Relaxed structures: AgAlO2

Films of AgAlO2 with (100) faces were cut to different thicknesses. Each has the bulk's composition, and bare surfaces. The in-plane lattice was held at the bulk's, and all atoms relaxed.

The (100) surface of AgAlO2 (Pna21), 5.3 Å film, relaxed in HSE06:
16
Lattice="6.9748 0 0 0 5.4052 0 0 0 16.8426" pbc="T T F"
Ag 4.645 2.631 6.809
Ag 2.33 5.333 6.809
O 6.621 1.607 6.949
O 0.353 4.31 6.949
O 2.557 2.559 7.476
O 4.418 5.262 7.476
Al 6.179 0.039 7.564
Al 0.795 2.742 7.564
Al 4.283 0.039 9.278
Al 2.692 2.742 9.278
O 0.93 2.559 9.366
O 6.045 5.262 9.366
O 3.841 1.607 9.893
O 3.134 4.31 9.893
Ag 5.817 2.631 10.034
Ag 1.158 5.333 10.034

The (100) surface of AgAlO2 (Pna21), 5.3 Å film, relaxed in PBEsol:
16
Lattice="6.896 0 0 0 5.4473 0 0 0 16.8426" pbc="T T F"
O 6.563 1.609 6.867
O 0.333 4.333 6.867
Ag 4.65 2.633 7.01
Ag 2.246 5.357 7.01
Al 6.099 0.042 7.519
O 2.573 2.606 7.505
Al 0.797 2.765 7.519
O 4.323 5.329 7.505
Al 4.245 0.042 9.324
O 0.875 2.606 9.337
Al 2.651 2.765 9.324
O 6.021 5.329 9.337
Ag 5.694 2.634 9.832
Ag 1.202 5.357 9.832
O 3.781 1.609 9.976
O 3.115 4.333 9.976

The (100) surface of AgAlO2 (Pna21), 5.3 Å film, relaxed in r2SCAN:
16
Lattice="6.9695 0 0 0 5.4169 0 0 0 16.8426" pbc="T T F"
O 6.634 1.591 6.93
Ag 4.684 2.664 6.935
O 0.335 4.299 6.93
Ag 2.285 5.372 6.935
Al 6.166 0.029 7.547
O 2.569 2.568 7.485
Al 0.804 2.738 7.547
O 4.401 5.276 7.485
Al 4.288 0.029 9.296
Al 2.681 2.738 9.296
O 0.916 2.568 9.357
O 6.053 5.276 9.357
O 3.82 1.591 9.913
Ag 5.77 2.664 9.907
O 3.149 4.299 9.913
Ag 1.2 5.372 9.907

The (100) surface of AgAlO2 (Pna21), 5.3 Å film, relaxed in r2SCAN+D3(BJ)-ATM:
16
Lattice="6.955 0 0 0 5.4076 0 0 0 16.8426" pbc="T T F"
O 6.621 1.585 6.926
Ag 4.681 2.669 6.946
O 0.334 4.289 6.926
Ag 2.274 5.372 6.946
Al 6.152 0.027 7.546
O 2.566 2.559 7.487
Al 0.803 2.731 7.546
O 4.389 5.263 7.487
Al 4.28 0.027 9.296
Al 2.675 2.731 9.296
O 0.911 2.559 9.356
O 6.044 5.263 9.356
O 3.811 1.585 9.916
Ag 5.751 2.669 9.897
O 3.144 4.289 9.916
Ag 1.204 5.372 9.897

The (100) surface of AgAlO2 (Pna21), 8.0 Å film, relaxed in HSE06:
24
Lattice="6.9748 0 0 0 5.4052 0 0 0 19.5176" pbc="T T F"
O 4.456 5.027 6.358
Ag 2.408 5.173 6.594
Ag 4.198 2.792 6.657
O 0.336 4.479 6.738
O 6.283 1.742 7.002
Al 5.88 0.039 7.208
Al 0.565 2.848 7.182
O 2.045 2.379 7.866
O 5.765 5.081 8.964
Al 2.609 2.736 9.514
Ag 0.939 5.391 9.635
O 2.968 4.443 9.685
O 4.006 1.741 9.833
Ag 6.035 2.689 9.883
Al 4.366 0.033 10.003
O 1.209 2.379 10.553
O 4.93 5.082 11.652
Al 6.41 0.145 12.336
Al 1.094 2.741 12.309
O 0.692 4.444 12.516
O 6.638 1.777 12.779
Ag 2.777 0.089 12.86
Ag 4.567 2.471 12.924
O 2.519 2.324 13.16

The (100) surface of AgAlO2 (Pna21), 8.0 Å film, relaxed in PBEsol:
24
Lattice="6.896 0 0 0 5.4473 0 0 0 19.5176" pbc="T T F"
O 4.313 5.092 6.356
O 0.275 4.53 6.679
Ag 2.308 5.162 6.662
Ag 4.107 2.904 6.846
O 6.119 1.792 6.963
Al 5.761 0.077 7.176
Al 0.486 2.901 7.212
O 1.977 2.375 7.876
O 5.699 5.123 8.932
Al 2.572 2.753 9.511
Ag 0.876 5.266 9.557
O 2.903 4.485 9.71
O 3.993 1.761 9.808
Al 4.324 0.029 10.007
Ag 6.02 2.543 9.961
O 1.197 2.399 10.586
O 4.919 5.099 11.642
Al 6.41 0.178 12.305
Al 1.135 2.8 12.342
O 0.777 4.515 12.555
Ag 2.789 0.18 12.671
O 6.621 1.806 12.838
Ag 4.588 2.438 12.856
O 2.583 2.368 13.161

The (100) surface of AgAlO2 (Pna21), 8.0 Å film, relaxed in r2SCAN:
24
Lattice="6.9695 0 0 0 5.4169 0 0 0 19.5176" pbc="T T F"
O 4.45 5.042 6.403
Ag 2.414 5.209 6.743
Ag 4.187 2.819 6.785
O 0.34 4.495 6.765
O 6.27 1.751 7.027
Al 5.885 0.045 7.235
Al 0.566 2.855 7.187
O 2.049 2.358 7.858
O 5.776 5.091 8.99
Al 2.604 2.726 9.508
O 2.974 4.432 9.681
Ag 0.947 5.399 9.663
O 3.995 1.724 9.836
Ag 6.022 2.69 9.855
Al 4.366 0.017 10.01
O 1.193 2.383 10.528
O 4.921 5.066 11.659
Al 6.404 0.147 12.33
Al 1.085 2.754 12.282
O 0.7 4.46 12.491
Ag 2.782 0.11 12.732
O 6.63 1.786 12.752
Ag 4.555 2.5 12.775
O 2.519 2.333 13.115

The (100) surface of AgAlO2 (Pna21), 8.0 Å film, relaxed in r2SCAN+D3(BJ)-ATM:
24
Lattice="6.955 0 0 0 5.4076 0 0 0 19.5176" pbc="T T F"
O 4.449 5.033 6.415
Ag 4.187 2.817 6.812
O 0.35 4.489 6.781
Ag 2.419 5.219 6.786
O 6.262 1.75 7.045
Al 5.881 0.044 7.249
Al 0.574 2.851 7.194
O 2.056 2.34 7.855
O 5.77 5.078 9.001
Al 2.6 2.713 9.506
O 2.969 4.417 9.674
Ag 0.95 5.399 9.686
O 3.986 1.713 9.844
Ag 6.005 2.695 9.832
Al 4.355 0.009 10.012
O 1.185 2.374 10.516
O 4.899 5.044 11.663
Al 6.381 0.147 12.323
Al 1.074 2.748 12.269
O 0.693 4.453 12.473
Ag 2.768 0.114 12.706
O 6.605 1.785 12.737
Ag 4.536 2.515 12.732
O 2.506 2.329 13.102

The (100) surface of AgAlO2 (Pna21), 10.7 Å film, relaxed in HSE06:
32
Lattice="6.9748 0 0 0 5.4052 0 0 0 22.1925" pbc="T T F"
O 4.597 5.044 6.345
Ag 4.341 2.818 6.588
Ag 2.544 5.208 6.657
O 0.46 4.482 6.775
O 6.404 1.744 7.055
Al 6.002 0.033 7.242
Al 0.706 2.843 7.161
O 2.205 2.35 7.786
O 5.83 5.069 8.991
Al 2.705 2.723 9.447
O 3.054 4.427 9.609
Ag 6.135 2.738 9.67
O 4.083 1.737 9.881
Ag 0.987 5.384 9.851
Al 4.431 0.017 10.013
O 1.315 2.351 10.481
O 4.803 5.053 11.712
Al 0.943 2.719 12.179
Ag 4.474 2.682 12.341
O 0.595 4.439 12.312
Ag 2.647 0.035 12.523
O 6.541 1.725 12.583
Al 6.192 0.02 12.745
O 2.343 2.366 13.202
O 5.692 5.053 14.407
Al 4.193 0.14 15.032
Al 2.514 2.735 14.951
O 2.917 4.446 15.137
O 3.948 1.779 15.417
Ag 6.032 2.506 15.535
Ag 0.853 0.116 15.604
O 1.11 2.341 15.848

The (100) surface of AgAlO2 (Pna21), 10.7 Å film, relaxed in PBEsol:
32
Lattice="6.896 0 0 0 5.4473 0 0 0 22.1925" pbc="T T F"
O 4.499 5.106 6.429
O 0.446 4.522 6.792
Ag 2.486 5.211 6.816
Ag 4.355 2.944 6.899
O 6.313 1.762 7.058
Al 0.699 2.873 7.202
Al 5.932 0.05 7.296
O 2.216 2.315 7.773
O 5.8 5.132 9.059
Al 2.676 2.717 9.445
Ag 6.038 2.816 9.608
O 3.017 4.434 9.615
Ag 1.019 5.394 9.847
O 4.053 1.74 9.929
Al 4.372 0.007 10.064
O 1.247 2.325 10.426
O 4.695 5.049 11.767
Al 0.924 2.73 12.128
Ag 4.467 2.671 12.345
O 0.605 4.464 12.263
Ag 2.59 0.092 12.585
O 6.465 1.711 12.577
Al 6.124 5.44 12.748
O 2.352 2.408 13.133
O 5.664 5.038 14.42
Al 2.484 2.773 14.896
Al 4.147 0.15 14.991
O 2.865 4.486 15.135
Ag 0.907 0.221 15.294
O 3.894 1.798 15.401
Ag 5.934 2.487 15.377
O 1.051 2.382 15.764

The (100) surface of AgAlO2 (Pna21), 10.7 Å film, relaxed in r2SCAN:
32
Lattice="6.9695 0 0 0 5.4169 0 0 0 22.1925" pbc="T T F"
O 4.593 5.059 6.395
Ag 4.333 2.847 6.75
O 0.466 4.497 6.814
Ag 2.553 5.232 6.799
O 6.396 1.751 7.075
Al 0.708 2.849 7.17
Al 6.007 0.04 7.276
O 2.204 2.327 7.792
O 5.839 5.094 9.027
Al 2.696 2.717 9.452
O 3.056 4.423 9.605
Ag 6.114 2.752 9.658
O 4.07 1.731 9.894
Ag 1.002 5.391 9.867
Al 4.423 0.012 10.027
O 1.295 2.35 10.467
O 4.78 5.059 11.725
Al 0.938 2.72 12.165
Ag 4.487 2.683 12.325
O 0.585 4.439 12.298
Ag 2.629 0.044 12.534
O 6.541 1.714 12.588
Al 6.181 0.009 12.74
O 2.354 2.386 13.166
O 5.689 5.036 14.4
Al 2.522 2.748 14.916
Al 4.193 0.141 15.022
O 2.912 4.46 15.117
Ag 0.848 0.139 15.442
O 3.95 1.788 15.379
Ag 6.038 2.524 15.393
O 1.108 2.35 15.797

The (100) surface of AgAlO2 (Pna21), 10.7 Å film, relaxed in r2SCAN+D3(BJ)-ATM:
32
Lattice="6.955 0 0 0 5.4076 0 0 0 22.1925" pbc="T T F"
O 4.584 5.052 6.412
Ag 4.325 2.847 6.781
O 0.468 4.493 6.831
Ag 2.551 5.242 6.844
O 6.383 1.752 7.097
Al 0.71 2.847 7.182
Al 5.995 0.041 7.293
O 2.205 2.316 7.797
O 5.828 5.083 9.041
Al 2.69 2.706 9.457
O 3.049 4.41 9.609
Ag 6.094 2.751 9.657
O 4.059 1.723 9.905
Ag 1.002 5.382 9.877
Al 4.411 0.006 10.036
O 1.286 2.338 10.461
O 4.763 5.042 11.731
Al 0.934 2.71 12.157
Ag 4.48 2.678 12.315
O 0.582 4.426 12.288
Ag 2.617 0.047 12.535
O 6.526 1.706 12.584
Al 6.167 0.002 12.736
O 2.351 2.379 13.152
O 5.682 5.02 14.396
Al 2.518 2.745 14.899
Al 4.187 0.143 15.01
O 2.905 4.456 15.095
Ag 6.028 2.538 15.349
Ag 0.848 0.143 15.411
O 3.945 1.789 15.362
O 1.107 2.349 15.781

The (100) surface of AgAlO2 (Pna21), 13.4 Å film, relaxed in HSE06:
40
Lattice="6.9748 0 0 0 5.4052 0 0 0 24.8675" pbc="T T F"
O 4.523 5.052 6.324
Ag 4.266 2.829 6.562
Ag 2.469 5.218 6.649
O 0.383 4.489 6.761
O 6.326 1.75 7.041
Al 0.631 2.847 7.133
Al 5.923 0.037 7.23
O 2.132 2.348 7.75
O 5.744 5.076 8.976
Al 2.612 2.712 9.418
Ag 6.03 2.751 9.597
O 2.979 4.408 9.597
O 3.984 1.725 9.871
Ag 0.91 5.371 9.883
Al 4.345 0.007 10.009
O 1.206 2.344 10.434
O 4.743 5.058 11.7
Al 0.86 2.728 12.129
Ag 4.361 2.711 12.207
O 0.513 4.448 12.258
O 6.462 1.746 12.609
Ag 2.614 0.008 12.66
Al 6.115 0.026 12.738
O 2.232 2.356 13.167
O 5.769 5.047 14.434
Al 2.63 2.709 14.859
Ag 6.065 2.668 14.985
O 2.991 4.428 14.996
Ag 0.945 0.048 15.27
O 3.996 1.706 15.27
Al 4.363 0.009 15.45
O 1.231 2.373 15.892
O 4.843 5.051 17.118
Al 1.051 2.74 17.638
Al 6.344 0.145 17.734
O 0.648 4.453 17.826
O 6.591 1.786 18.106
Ag 4.505 2.516 18.219
Ag 2.709 0.127 18.306
O 2.452 2.349 18.544

The (100) surface of AgAlO2 (Pna21), 13.4 Å film, relaxed in PBEsol:
40
Lattice="6.896 0 0 0 5.4473 0 0 0 24.8675" pbc="T T F"
O 4.355 5.138 6.449
O 0.307 4.542 6.776
Ag 2.343 5.248 6.849
Ag 4.239 2.976 6.904
O 6.189 1.782 7.061
Al 0.574 2.898 7.197
Al 5.8 0.071 7.302
O 2.097 2.34 7.753
O 5.682 5.146 9.063
Al 2.545 2.696 9.439
Ag 5.905 2.825 9.578
O 2.922 4.4 9.663
Ag 0.914 5.338 9.819
O 3.921 1.719 9.925
Al 4.266 5.442 10.096
O 1.101 2.285 10.393
O 4.634 5.083 11.795
Al 0.831 2.718 12.096
Ag 4.396 2.756 12.176
O 0.511 4.452 12.205
Ag 2.5 0.032 12.691
O 6.385 1.729 12.662
Al 6.065 5.442 12.771
O 2.262 2.359 13.073
O 5.795 5.009 14.474
Al 2.63 2.719 14.771
O 2.975 4.443 14.942
Ag 5.982 2.615 15.048
O 3.974 1.676 15.204
Ag 0.991 0.102 15.289
Al 4.351 5.42 15.428
O 1.214 2.422 15.805
O 4.799 5.063 17.115
Al 1.096 2.795 17.566
Al 6.322 0.174 17.671
O 0.707 4.506 17.807
Ag 2.657 0.253 17.963
Ag 4.553 2.524 18.019
O 6.589 1.818 18.091
O 2.541 2.415 18.419

The (100) surface of AgAlO2 (Pna21), 13.4 Å film, relaxed in r2SCAN:
40
Lattice="6.9695 0 0 0 5.4169 0 0 0 24.8675" pbc="T T F"
O 4.515 5.074 6.39
Ag 4.261 2.863 6.738
O 0.386 4.506 6.811
Ag 2.475 5.244 6.805
O 6.32 1.76 7.074
Al 0.633 2.858 7.156
Al 5.927 0.049 7.278
O 2.133 2.332 7.766
O 5.755 5.103 9.026
Al 2.606 2.705 9.435
Ag 6.006 2.764 9.605
O 2.986 4.402 9.612
O 3.972 1.717 9.896
Ag 0.93 5.376 9.887
Al 4.341 0.002 10.04
O 1.188 2.34 10.427
O 4.723 5.066 11.732
Al 0.856 2.726 12.122
Ag 4.385 2.718 12.216
O 0.506 4.445 12.252
O 6.464 1.736 12.616
Ag 2.584 0.009 12.651
Al 6.113 0.018 12.746
O 2.246 2.357 13.135
O 5.782 5.049 14.441
Al 2.628 2.71 14.828
Ag 6.039 2.667 14.98
O 2.997 4.425 14.971
Ag 0.963 0.056 15.262
O 3.983 1.694 15.256
Al 4.363 5.414 15.433
O 1.214 2.394 15.841
O 4.836 5.04 17.102
Al 1.042 2.757 17.59
Al 6.336 0.149 17.712
O 0.65 4.469 17.793
Ag 2.709 0.155 18.129
O 6.583 1.798 18.057
Ag 4.494 2.535 18.062
O 2.455 2.365 18.477

The (100) surface of AgAlO2 (Pna21), 13.4 Å film, relaxed in r2SCAN+D3(BJ)-ATM:
40
Lattice="6.955 0 0 0 5.4076 0 0 0 24.8675" pbc="T T F"
O 4.513 5.065 6.414
Ag 4.264 2.862 6.779
O 0.395 4.501 6.834
Ag 2.479 5.252 6.858
O 6.315 1.758 7.097
Al 0.642 2.854 7.173
Al 5.924 0.049 7.3
O 2.141 2.32 7.777
O 5.753 5.096 9.047
Al 2.605 2.696 9.445
Ag 5.989 2.763 9.611
O 2.986 4.391 9.619
O 3.966 1.711 9.914
Ag 0.939 5.369 9.904
Al 4.337 5.406 10.053
O 1.181 2.335 10.425
O 4.711 5.051 11.744
Al 0.853 2.718 12.118
Ag 4.38 2.714 12.221
O 0.505 4.434 12.252
Ag 2.575 0.01 12.647
O 6.45 1.73 12.616
Al 6.102 0.014 12.749
O 2.244 2.347 13.124
O 5.774 5.039 14.442
Al 2.618 2.703 14.814
Ag 6.016 2.665 14.964
O 2.989 4.414 14.954
O 3.969 1.687 15.248
Ag 0.966 0.06 15.256
Al 4.35 5.4 15.422
O 1.202 2.393 15.82
O 4.814 5.024 17.091
Al 1.031 2.753 17.567
Al 6.313 0.15 17.695
O 0.64 4.462 17.77
O 6.56 1.797 18.034
Ag 4.476 2.548 18.009
Ag 2.691 0.158 18.089
O 2.442 2.362 18.453
